Relaxed structures: InSiTe3

In a sheet of InSiTe3, a fraction x of the Te atoms was replaced by S. Every composition used one cell of 10 atoms with 6 of these sites, and the atoms and the in-plane lattice relaxed.

A sheet of In2Si2Te5S, relaxed in HSE06 (VASP):
10
Lattice="6.9015 0 0 -3.4507 6.0413 0 0 0 16.7196" pbc="T T F"
Te 2.401 0 6.528
Te -1.168 2.084 6.482
Te 2.282 3.958 6.482
Si 0.001 0 7.19
In 3.504 1.986 8.436
In 0.053 4.055 8.436
Si 6.727 0 9.481
S 4.656 0 9.971
Te 1.124 2.007 10.296
Te 4.574 4.034 10.296

A sheet of In2Si2Te5S, relaxed in PBEsol (VASP):
10
Lattice="6.8574 0 0 -3.4287 5.9983 0 0 0 16.7196" pbc="T T F"
Te 2.413 0 6.513
Te -1.172 2.095 6.474
Te 2.257 3.903 6.474
Si 0.003 0 7.174
In 3.48 1.971 8.443
In 0.052 4.028 8.443
Si 6.681 0 9.475
S 4.604 0 9.984
Te 1.127 2.004 10.31
Te 4.556 3.994 10.31

A sheet of In2Si2Te5S, relaxed in r2SCAN (VASP):
10
Lattice="6.9337 0 0 -3.4669 6.0683 0 0 0 16.7196" pbc="T T F"
Te 2.405 0 6.519
Te -1.172 2.087 6.472
Te 2.295 3.981 6.472
Si 0 0 7.192
In 3.518 1.997 8.432
In 0.051 4.071 8.432
Si 6.758 0 9.49
S 4.683 0 9.978
Te 1.131 2.014 10.306
Te 4.598 4.054 10.306

A sheet of InSiTeS2, relaxed in HSE06 (VASP):
10
Lattice="6.4348 0 0 -3.2174 5.6928 0 0 0 16.518" pbc="T T F"
Te -1.086 1.942 6.295
S 2.186 3.826 6.612
S -1.079 5.668 6.636
Si -3.147 5.579 7.127
In 3.217 1.94 8.259
In 0 3.879 8.259
Si 3.147 5.579 9.391
S 4.249 3.826 9.906
S 1.079 5.668 9.882
Te 1.086 1.942 10.223

A sheet of InSiTeS2, relaxed in PBEsol (VASP):
10
Lattice="6.4013 0 0 -3.2006 5.6551 0 0 0 16.518" pbc="T T F"
Te -1.086 1.945 6.278
S 2.165 3.784 6.601
S -1.053 5.637 6.623
Si -3.129 5.542 7.121
In 3.201 1.921 8.259
In 0 3.848 8.259
Si 3.129 5.542 9.397
S 4.236 3.784 9.917
S 1.053 5.637 9.895
Te 1.086 1.945 10.24

A sheet of InSiTeS2, relaxed in r2SCAN (VASP):
10
Lattice="6.4575 0 0 -3.2287 5.71 0 0 0 16.518" pbc="T T F"
Te -1.088 1.946 6.283
S 2.196 3.841 6.605
S -1.085 5.688 6.632
Si -3.158 5.595 7.124
In 3.229 1.943 8.259
In 0 3.886 8.259
Si 3.158 5.595 9.394
S 4.262 3.841 9.913
S 1.085 5.688 9.886
Te 1.088 1.946 10.235

A sheet of In2Si2TeS5, relaxed in HSE06 (VASP):
10
Lattice="6.3288 -0.0496 0 -3.2074 5.5553 0 0 0 16.4508" pbc="T T F"
Te -1.104 1.913 6.259
S 2.088 3.637 6.621
S -1.072 5.516 6.621
Si -3.141 5.441 7.083
In 3.119 1.837 8.298
In -0.029 3.723 8.298
Si -0.005 0.009 9.336
S 4.259 -0.026 9.905
S 1.015 1.804 9.905
S -2.18 3.775 9.928

A sheet of In2Si2TeS5, relaxed in PBEsol (VASP):
10
Lattice="6.297 -0.0467 0 -3.1889 5.5234 0 0 0 16.4508" pbc="T T F"
Te -1.108 1.919 6.246
S 2.066 3.601 6.607
S -1.044 5.488 6.607
Si -3.122 5.407 7.07
In 3.106 1.826 8.301
In -0.027 3.7 8.301
Si -0.006 0.01 9.336
S 4.224 -0.023 9.923
S 1.016 1.807 9.923
S -2.16 3.741 9.941

A sheet of In2Si2TeS5, relaxed in r2SCAN (VASP):
10
Lattice="6.3494 -0.0485 0 -3.2167 5.5716 0 0 0 16.4508" pbc="T T F"
Te -1.106 1.916 6.247
S 2.096 3.653 6.615
S -1.079 5.534 6.615
Si -3.15 5.457 7.082
In 3.131 1.842 8.297
In -0.028 3.733 8.297
Si -0.005 0.008 9.342
S 4.276 -0.026 9.913
S 1.017 1.807 9.913
S -2.187 3.788 9.935

A sheet of InSiS3, relaxed in HSE06 (VASP):
10
Lattice="6.2123 0 0 -3.1062 5.38 0 0 0 16.3836" pbc="T T F"
S 2.06 0 6.52
S -1.03 1.784 6.52
S 2.076 3.596 6.52
Si 0 0 7.068
In 3.106 1.793 8.192
In 0 3.587 8.192
Si 0 0 9.315
S 4.152 0 9.864
S 1.03 1.784 9.864
S -2.076 3.596 9.864

A sheet of InSiS3, relaxed in PBEsol (VASP):
10
Lattice="6.1833 0 0 -3.0916 5.3549 0 0 0 16.3836" pbc="T T F"
S 2.066 0 6.504
S -1.033 1.789 6.504
S 2.059 3.566 6.504
Si 0 0 7.062
In 3.092 1.785 8.192
In 0 3.57 8.192
Si 0 0 9.321
S 4.117 0 9.879
S 1.033 1.789 9.879
S -2.059 3.566 9.879

A sheet of InSiS3, relaxed in r2SCAN (VASP):
10
Lattice="6.2298 0 0 -3.1149 5.3951 0 0 0 16.3836" pbc="T T F"
S 2.063 0 6.513
S -1.032 1.787 6.513
S 2.083 3.608 6.513
Si 0 0 7.065
In 3.115 1.798 8.192
In 0 3.597 8.192
Si 0 0 9.319
S 4.166 0 9.871
S 1.032 1.787 9.871
S -2.083 3.608 9.871
